Monoclinic GeHf5N8 from first principles

GeHf5N8 was derived from GeSi5N8 (Pm; itself made from Si3N4 by substitution) by replacing Si by Hf.

The geometry is from PBE (420 eV cutoff) under symmetry constraints. Single-point runs followed with the hybrid HSEsol. Values from the machine-learned potential PET-OMat-S+D3(BJ) follow a separate relaxation.

Computing times, on virtual CPUs of a shared Intel Xeon (Granite Rapids) server
Method | k-points | One run
PBE | 3×8×3 | 3.2 min on 1 CPU
r2SCAN | 3×8×3 | 62 s on 2 CPUs
HSEsol | 2×4×2 | 6 min on 2 CPUs
PET-OMat-S+D3(BJ) | n/a | under 1 s on 1 CPU
One run is the wall time to compute the 14-atom cell from scratch, at fixed geometry with those k-points, plus any analysis of its bands, orbitals and charges, which differs between methods.

data_GeHf5N8
_symmetry_space_group_name_H-M 'Pm'
_symmetry_Int_Tables_number 6
_cell_length_a 8.108
_cell_length_b 3.504
_cell_length_c 8.596
_cell_angle_alpha 90
_cell_angle_beta 116.58
_cell_angle_gamma 90
loop_
_atom_site_label
_atom_site_fract_x
_atom_site_fract_y
_atom_site_fract_z
N1 0.7167 0 0.3429
N2 0.2733 0.5 0.6566
N3 0.6383 0 0.9861
N4 0.0173 0.5 0.2607
N5 0.6258 0.5 0.6513
N6 0.3813 0 0.3553
N7 0.3429 0.5 0.0047
N8 0.0013 0 0.7463
Hf1 0.8752 0 0.2196
Hf2 0.2946 0.5 0.4262
Hf3 0.5401 0.5 0.8472
Hf4 0.449 0 0.1471
Hf5 0.7115 0 0.5784
Ge1 0.1328 0.5 0.7774

Property | Method and value
Band gap (eV) | PBE gives 1.26, HSEsol gives 2.28
Formation energy (eV/atom) | PBE gives −1.191, PET-OMat-S+D3(BJ) gives −1.376
Volume per atom (Å³) | PBE gives 15.60, PET-OMat-S+D3(BJ) gives 15.18
Mean static permittivity | PBE gives 14.9
Bulk modulus (GPa) | PBE gives 121, PET-OMat-S+D3(BJ) gives 138
Mean electronic permittivity | PBE gives 6.58

In PBE the gap is indirect; the valence edge is mainly N p.

At 0 K, PBE finds no imaginary vibration at the zone centre.